Relaxed structures: CoPtAgAl

In CoPtAgAl, every Co atom was replaced by Ni or Ir. Each began in the structure of CoPtAgAl, and the atoms and the lattice relaxed within its symmetry.

IrPtAgAl (P4mm), held on the lattice of CoPtAgAl, relaxed in PBE (VASP) (doubtful):
{"group": "P4mm", "cell": {"a": 2.865, "c": 7.036}, "sites": [["Ag", "1a", 0, 0, 0.4827], ["Al", "1b", 0.5, 0.5, 0.2327], ["Ir", "1a", 0, 0, 0.029], ["Pt", "1b", 0.5, 0.5, 0.7556]]}
